Cu4SnAs (P4mm)

This crystal was modelled from Cu4SbAs (P4mm; itself made from Cu2Sb by substitution) by replacing Sb by Sn.

We optimised the atoms and lattice with plane-wave PBEsol in VASP, keeping the symmetry. For comparison we relaxed it with the machine-learned potential MACE-MPA-0.

Computing times, on virtual CPUs of a shared server
Method | k-points | One run
PBEsol (VASP) | 9×9×6 | 2 min on 1 CPU
MACE-MPA-0 | n/a | under 1 s on 1 CPU
One run is the wall time to compute the 6-atom cell from scratch, at fixed geometry with those k-points, plus any analysis of its bands, orbitals and charges, which differs between methods.

The density of states is a broadened average over interpolated bands, and can be 20% or more from the value at the Fermi level itself.

The crystal is tetragonal (P4mm). Its primitive cell in POSCAR format:
Cu4SnAs
1.0
3.8169 0 0
0 0 -3.8169
0 6.0377 0
Cu As Sn
4 1 1
Direct
0 0.5 0.0094
0.5 0 0.0094
0.5 0.5 0.2742
0 0 0.719
0 0 0.2958
0.5 0.5 0.6923

At 0 K, MACE-MPA-0 finds no imaginary vibration in a supercell of 48 atoms.

Property | Method and value
Formation energy (eV/atom) | PBEsol gives 0.008, MACE-MPA-0 gives 0.027
Volume per atom (Å³) | PBEsol gives 14.66, MACE-MPA-0 gives 15.38
Bulk modulus (GPa) | MACE-MPA-0 gives 97
Density of states at E_F (states/eV per atom) | PBEsol gives 0.31

It has no band gap in PBEsol.